Relaxed structures: Rb4KF5

One point defect at a time was put into Rb4KF5: F vacancy (site 1 of 3); K-on-Rb antisite (site 2 of 2). The perfect cell has 30 atoms. Its lattice was held, and the atoms relaxed.

Rb4KF5 (Immm), relaxed in HSE06:
{"group": "Immm", "cell": {"a": 3.973, "b": 5.636, "c": 19.915}, "sites": [["F", "2d", 0, 0.5, 0], ["F", "4j", 0, 0.5, 0.2012], ["F", "4j", 0, 0.5, 0.4061], ["K", "2a", 0, 0, 0], ["Rb", "4i", 0, 0, 0.1978], ["Rb", "4i", 0, 0, 0.4014]]}

Rb4KF5 (Immm), relaxed in PBEsol:
{"group": "Immm", "cell": {"a": 3.919, "b": 5.56, "c": 19.644}, "sites": [["F", "2d", 0, 0.5, 0], ["F", "4j", 0, 0.5, 0.2013], ["F", "4j", 0, 0.5, 0.4061], ["K", "2a", 0, 0, 0], ["Rb", "4i", 0, 0, 0.1977], ["Rb", "4i", 0, 0, 0.4012]]}

Rb4KF5 (Immm), relaxed in r2SCAN+D3(BJ)-ATM:
{"group": "Immm", "cell": {"a": 3.915, "b": 5.555, "c": 19.644}, "sites": [["F", "2d", 0, 0.5, 0], ["F", "4j", 0, 0.5, 0.2017], ["F", "4j", 0, 0.5, 0.4068], ["K", "2a", 0, 0, 0], ["Rb", "4i", 0, 0, 0.1971], ["Rb", "4i", 0, 0, 0.401]]}

A neutral F vacancy (site 1 of 3) in Rb4KF5 (Immm), 30-atom cell, spin-polarized, relaxed in HSE06:
{"group": "C2/m", "cell": {"a": 6.896, "b": 19.915, "c": 9.742, "beta": 90.17}, "sites": [["F", "4h", 0, 0.2022, 0.5], ["F", "4h", 0, 0.405, 0.5], ["F", "4i", 0.1708, 0.5, 0.1636], ["F", "8j", 0.1644, 0.2979, 0.1658], ["F", "8j", 0.1688, 0.0947, 0.1645], ["K", "2a", 0, 0, 0], ["K", "4i", 0.1457, 0.5, 0.6757], ["Rb", "4g", 0, 0.1981, 0], ["Rb", "4g", 0, 0.4004, 0], ["Rb", "8j", 0.1688, 0.1023, 0.6725], ["Rb", "8j", 0.169, 0.3029, 0.6659]]}

A neutral F vacancy (site 1 of 3) in Rb4KF5 (Immm), 30-atom cell, spin-polarized, relaxed in PBEsol:
{"group": "C2/m", "cell": {"a": 6.802, "b": 19.644, "c": 9.609, "beta": 90.17}, "sites": [["F", "4h", 0, 0.202, 0.5], ["F", "4h", 0, 0.4053, 0.5], ["F", "4i", 0.1719, 0.5, 0.1635], ["F", "8j", 0.1645, 0.2977, 0.1657], ["F", "8j", 0.1688, 0.0945, 0.1651], ["K", "2a", 0, 0, 0], ["K", "4i", 0.1451, 0.5, 0.6761], ["Rb", "4g", 0, 0.1978, 0], ["Rb", "4g", 0, 0.4002, 0], ["Rb", "8j", 0.1687, 0.303, 0.6659], ["Rb", "8j", 0.1688, 0.1024, 0.6724]]}

A neutral F vacancy (site 1 of 3) in Rb4KF5 (Immm), 30-atom cell, spin-polarized, relaxed in r2SCAN:
{"group": "C2/m", "cell": {"a": 6.83, "b": 19.733, "c": 9.647, "beta": 90.19}, "sites": [["F", "4g", 0, 0.0943, 0], ["F", "4g", 0, 0.2975, 0], ["F", "4i", 0.1723, 0, 0.6629], ["F", "8j", 0.1641, 0.2027, 0.6655], ["F", "8j", 0.169, 0.4061, 0.6649], ["K", "2d", 0, 0.5, 0.5], ["K", "4i", 0.145, 0, 0.1762], ["Rb", "4h", 0, 0.0999, 0.5], ["Rb", "4h", 0, 0.3028, 0.5], ["Rb", "8j", 0.1687, 0.1967, 0.1661], ["Rb", "8j", 0.1689, 0.3975, 0.1724]]}

A neutral F vacancy (site 1 of 3) in Rb4KF5 (Immm), 30-atom cell, spin-polarized, relaxed in r2SCAN+D3(BJ)-ATM:
{"group": "C2/m", "cell": {"a": 6.796, "b": 19.644, "c": 9.601, "beta": 90.17}, "sites": [["F", "4g", 0, 0.0941, 0], ["F", "4g", 0, 0.2975, 0], ["F", "4i", 0.1726, 0, 0.6628], ["F", "8j", 0.1642, 0.2028, 0.6655], ["F", "8j", 0.169, 0.4063, 0.6652], ["K", "2d", 0, 0.5, 0.5], ["K", "4i", 0.1456, 0, 0.1761], ["Rb", "4h", 0, 0.1, 0.5], ["Rb", "4h", 0, 0.303, 0.5], ["Rb", "8j", 0.1685, 0.1966, 0.1662], ["Rb", "8j", 0.1686, 0.3977, 0.172]]}

A neutral K-on-Rb antisite (site 2 of 2) in Rb4KF5 (Immm), 30-atom cell, relaxed in HSE06:
30
Lattice="3.9727 5.6363 0 7.9454 -5.6363 0 -1.9863 -2.8182 -9.9577" pbc="T T T"
F 0 -2.818 -8.083
F 3.974 -2.809 -8.081
F 7.944 -2.827 -8.081
Rb 3.973 -5.636 -8.014
Rb 7.936 -5.641 -8.009
Rb 3.982 0.004 -8.009
F 5.958 -5.646 -5.96
Rb 1.995 -2.813 -6.008
Rb 5.959 -2.818 -5.996
Rb 9.923 -2.823 -6.008
F 1.986 0 -5.957
F 5.961 0.01 -5.96
F 3.973 2.818 -4.002
Rb 7.937 -5.623 -3.93
F 4.021 -2.822 -3.946
F 7.897 -2.814 -3.946
Rb 3.981 -0.013 -3.93
Rb 7.945 0 -3.925
Rb 9.92 -2.804 -1.964
Rb 5.971 2.804 -1.964
K 5.959 -2.818 -1.949
F 5.957 -0.074 -1.873
F 1.986 0 -1.871
F 9.934 0.074 -1.873
F 4.016 -2.823 -0.055
F 7.902 -2.813 -0.055
K 7.937 -5.618 -0.012
K 3.981 -0.019 -0.012
K 7.945 0 -0.016
F 3.973 2.818 -0.009

A neutral K-on-Rb antisite (site 2 of 2) in Rb4KF5 (Immm), 30-atom cell, relaxed in PBEsol:
30
Lattice="3.9186 5.5596 0 7.8372 -5.5596 0 -1.9593 -2.7798 -9.8218" pbc="T T T"
F 0 -2.78 -7.969
F 3.92 -2.772 -7.97
F 7.835 -2.788 -7.97
Rb 3.919 -5.56 -7.901
Rb 7.827 -5.564 -7.897
Rb 3.929 0.004 -7.897
F 5.876 -5.568 -5.876
Rb 1.97 -2.775 -5.927
Rb 5.878 -2.78 -5.917
Rb 9.786 -2.784 -5.927
F 1.959 0 -5.876
F 5.88 0.009 -5.876
Rb 7.83 -5.547 -3.876
F 3.967 -2.783 -3.894
F 7.789 -2.776 -3.894
Rb 3.926 -0.012 -3.876
Rb 7.837 0 -3.871
F 3.919 2.78 -3.949
K 5.878 -2.78 -1.926
Rb 9.786 -2.764 -1.941
Rb 5.889 2.764 -1.941
F 5.875 -0.072 -1.849
F 1.959 0 -1.846
F 9.799 0.072 -1.849
F 3.961 -2.785 -0.053
F 7.795 -2.775 -0.053
K 7.829 -5.542 -0.011
K 3.926 -0.017 -0.011
K 7.837 0 -0.015
F 3.919 2.78 -0.008

A neutral K-on-Rb antisite (site 2 of 2) in Rb4KF5 (Immm), 30-atom cell, relaxed in r2SCAN:
30
Lattice="3.9336 5.583 0 7.8672 -5.583 0 -1.9668 -2.7915 -9.8664" pbc="T T T"
F 0 -2.791 -8.014
F 3.936 -2.783 -8.017
F 7.865 -2.8 -8.017
Rb 3.934 -5.583 -7.936
Rb 7.854 -5.588 -7.933
Rb 3.947 0.005 -7.933
Rb 1.981 -2.786 -5.958
Rb 5.9 -2.791 -5.951
Rb 9.82 -2.797 -5.958
F 5.898 -5.592 -5.899
F 1.967 0 -5.9
F 5.903 0.009 -5.899
F 3.934 2.791 -3.972
Rb 7.86 -5.57 -3.886
F 3.988 -2.795 -3.91
F 7.813 -2.788 -3.91
Rb 3.941 -0.013 -3.886
Rb 7.867 0 -3.88
Rb 9.824 -2.771 -1.952
Rb 5.911 2.771 -1.952
K 5.9 -2.791 -1.936
F 5.897 -0.08 -1.846
F 1.967 0 -1.843
F 9.837 0.08 -1.846
F 3.98 -2.797 -0.058
F 7.821 -2.786 -0.058
K 7.86 -5.565 -0.01
K 3.941 -0.018 -0.01
K 7.867 0 -0.016
F 3.934 2.791 -0.008

A neutral K-on-Rb antisite (site 2 of 2) in Rb4KF5 (Immm), 30-atom cell, relaxed in r2SCAN+D3(BJ)-ATM:
30
Lattice="3.9154 5.5551 0 7.8307 -5.5551 0 -1.9577 -2.7775 -9.8219" pbc="T T T"
F 0 -2.778 -7.979
F 3.918 -2.769 -7.983
F 7.828 -2.786 -7.983
Rb 3.915 -5.555 -7.899
Rb 7.817 -5.56 -7.897
Rb 3.929 0.005 -7.897
F 5.87 -5.564 -5.87
Rb 1.973 -2.772 -5.932
Rb 5.873 -2.778 -5.927
Rb 9.773 -2.783 -5.932
F 1.958 0 -5.873
F 5.876 0.009 -5.87
F 3.915 2.778 -3.956
Rb 7.824 -5.543 -3.867
F 3.971 -2.781 -3.893
F 7.775 -2.774 -3.893
Rb 3.922 -0.012 -3.867
Rb 7.831 0 -3.861
K 5.873 -2.778 -1.929
Rb 9.778 -2.755 -1.945
Rb 5.883 2.755 -1.945
F 5.87 -0.081 -1.836
F 1.958 0 -1.833
F 9.792 0.081 -1.836
F 3.962 -2.784 -0.059
F 7.784 -2.772 -0.059
K 7.824 -5.537 -0.009
K 3.922 -0.018 -0.009
K 7.831 0 -0.016
F 3.915 2.778 -0.008
